Computed properties of C10H8As3O6V (C2)

C10H8As3O6V was built from C10H8N3O6V (C2) by replacing N by As.

Method
Our DFT code relaxed the cell in r2SCAN+D3(BJ), with our DFT code's soft PAW datasets, plane waves to 500 eV, Gaussian smearing of 0.02 eV. That geometry also served for the hybrid HSE06+D3(BJ) (our DFT code).

Computing times, on virtual CPUs of a shared AMD EPYC server
Method | k-points | One run
r2SCAN+D3(BJ) (our DFT code) | 4×4×5 | 3.2 min on 1 CPU
r2SCAN+D3(BJ) (VASP) | 4×4×5 | not given
r2SCAN+D3(BJ)-ATM (our DFT code) | 4×4×5 | 2.5 min on 1 CPU
RS-DDH (our DFT code) | 2×2×3 | 2.5 min on 1 CPU
HSE06+D3(BJ) (our DFT code) | 2×2×3 | 3 min on 1 CPU
One run is the wall time to compute the 28-atom cell from scratch, at fixed geometry with those k-points, plus any analysis of its bands, orbitals and charges, which differs between methods. One run of RS-DDH (our DFT code) leaves out the run for its permittivity. Semilocal runs correct the energies, forces and stresses of HSE06+D3(BJ) (our DFT code) for a coarse k-mesh, and a single run's time leaves them out.

An atom moved by 1.1 Å as the cell relaxed, so its bonds may not be those that it was built with. A machine-learned potential finds that this structure, once disturbed, distorts and gains at least 81 meV per atom. The formation energy's elemental references include diamond-cubic C. The HSE06+D3(BJ) k-mesh is coarse, which can put its gap about 0.05 eV off.

Structure
data_C10H8As3O6V
_symmetry_space_group_name_H-M 'C2'
_symmetry_Int_Tables_number 5
_cell_length_a 10.053
_cell_length_b 14.25
_cell_length_c 6.526
_cell_angle_alpha 90
_cell_angle_beta 129.39
_cell_angle_gamma 90
loop_
_atom_site_label
_atom_site_fract_x
_atom_site_fract_y
_atom_site_fract_z
H1 0.2606 0.4314 0.4982
H2 0.135 0.0112 0.8457
H3 0 0.0804 0
H4 0 0.5589 0.5
H5 0.087 0.2289 0.4161
C1 0.3434 0.2851 0.1868
C2 0.4073 0.3657 0.1102
C3 0.4188 0.463 0.0944
C4 0 0.0044 0
C5 0 0.4828 0.5
C6 0.0469 0.2909 0.4601
As1 0 0.8008 0
As2 0.0769 0.4109 0.3611
O1 0.1585 0.5804 0.2486
O2 0.3781 0.2003 0.1492
O3 0.2676 0.2979 0.2738
V1 0 0.6404 0

Properties
Property | Method and value
Band gap (eV) | r2SCAN+D3(BJ) gives 1.90, HSE06+D3(BJ) gives 2.55
Formation energy (eV/atom) | r2SCAN+D3(BJ) gives −0.229
Volume per atom (Å³) | r2SCAN+D3(BJ) gives 12.90
Harmonic-mean electron mass (m_e) | r2SCAN+D3(BJ) gives 1.045, HSE06+D3(BJ) gives 0.958

In r2SCAN+D3(BJ) the gap is nearly direct; the valence edge is mainly O p and C p; the conduction edge is mainly C p and As p. The hybrid RS-DDH in our DFT code disagrees on the band gap, giving 3.43 eV. The machine-learned potential PET-MAD-S 1.6+D3(BJ) has no result, as it relaxes the crystal to another structure.

Stability
At 0 K, rVV10 in our DFT code finds it unstable, with imaginary vibration at the zone centre (down to 104i cm⁻¹).